Relaxed structures: Ga2AlP2As

Biaxial strain was applied to Ga2AlP2As in the (0001) plane. Positive strain is tensile. Indices refer to the conventional cell of the ordered crystal (P3m1). The atoms and the rest of the lattice relaxed, so that the only stress is the imposed one.

Ga2AlP2As (P3m1), relaxed in PBE:
{"group": "P3m1", "cell": {"a": 3.947, "c": 19.345}, "sites": [["Al", "1b", "1/3", "2/3", 0.6684], ["Al", "1c", "2/3", "1/3", 0.8315], ["As", "1a", 0, 0, 0.6234], ["As", "1c", "2/3", "1/3", 0.9594], ["Ga", "1a", 0, 0, 0.0052], ["Ga", "1a", 0, 0, 0.4951], ["Ga", "1b", "1/3", "2/3", 0.1682], ["Ga", "1c", "2/3", "1/3", 0.3317], ["P", "1a", 0, 0, 0.1282], ["P", "1b", "1/3", "2/3", 0.2917], ["P", "1b", "1/3", "2/3", 0.7919], ["P", "1c", "2/3", "1/3", 0.4552]]}

Ga2AlP2As (P3m1), -1.2% biaxial strain in the (0001) plane, relaxed in PBE:
{"group": "P3m1", "cell": {"a": 3.9, "c": 19.45}, "sites": [["Al", "1b", "1/3", "2/3", 0.6688], ["Al", "1c", "2/3", "1/3", 0.832], ["As", "1a", 0, 0, 0.6227], ["As", "1c", "2/3", "1/3", 0.9591], ["Ga", "1a", 0, 0, 0.0058], ["Ga", "1a", 0, 0, 0.4953], ["Ga", "1b", "1/3", "2/3", 0.1687], ["Ga", "1c", "2/3", "1/3", 0.3321], ["P", "1a", 0, 0, 0.128], ["P", "1b", "1/3", "2/3", 0.2914], ["P", "1b", "1/3", "2/3", 0.7915], ["P", "1c", "2/3", "1/3", 0.4547]]}

Ga2AlP2As (P3m1), -2.4% biaxial strain in the (0001) plane, relaxed in PBE:
{"group": "P3m1", "cell": {"a": 3.852, "c": 19.56}, "sites": [["Al", "1b", "1/3", "2/3", 0.6691], ["Al", "1c", "2/3", "1/3", 0.8325], ["As", "1a", 0, 0, 0.6221], ["As", "1c", "2/3", "1/3", 0.9588], ["Ga", "1a", 0, 0, 0.0064], ["Ga", "1a", 0, 0, 0.4956], ["Ga", "1b", "1/3", "2/3", 0.1692], ["Ga", "1c", "2/3", "1/3", 0.3325], ["P", "1a", 0, 0, 0.1277], ["P", "1b", "1/3", "2/3", 0.291], ["P", "1b", "1/3", "2/3", 0.791], ["P", "1c", "2/3", "1/3", 0.4543]]}

Ga2AlP2As (P3m1), -3.6% biaxial strain in the (0001) plane, relaxed in PBE:
{"group": "P3m1", "cell": {"a": 3.805, "c": 19.674}, "sites": [["Al", "1b", "1/3", "2/3", 0.6694], ["Al", "1c", "2/3", "1/3", 0.833], ["As", "1a", 0, 0, 0.6214], ["As", "1c", "2/3", "1/3", 0.9584], ["Ga", "1a", 0, 0, 0.007], ["Ga", "1a", 0, 0, 0.4959], ["Ga", "1b", "1/3", "2/3", 0.1697], ["Ga", "1c", "2/3", "1/3", 0.3329], ["P", "1a", 0, 0, 0.1274], ["P", "1b", "1/3", "2/3", 0.2906], ["P", "1b", "1/3", "2/3", 0.7905], ["P", "1c", "2/3", "1/3", 0.4538]]}

Ga2AlP2As (P3m1), -3.6% biaxial strain in the (0001) plane, other dimensions held, relaxed in PBE:
{"group": "P3m1", "cell": {"a": 3.805, "c": 19.345}, "sites": [["Al", "1b", "1/3", "2/3", 0.6692], ["Al", "1c", "2/3", "1/3", 0.8326], ["As", "1a", 0, 0, 0.6217], ["As", "1c", "2/3", "1/3", 0.9586], ["Ga", "1a", 0, 0, 0.0066], ["Ga", "1a", 0, 0, 0.4956], ["Ga", "1b", "1/3", "2/3", 0.1693], ["Ga", "1c", "2/3", "1/3", 0.3325], ["P", "1a", 0, 0, 0.1278], ["P", "1b", "1/3", "2/3", 0.2909], ["P", "1b", "1/3", "2/3", 0.791], ["P", "1c", "2/3", "1/3", 0.4542]]}
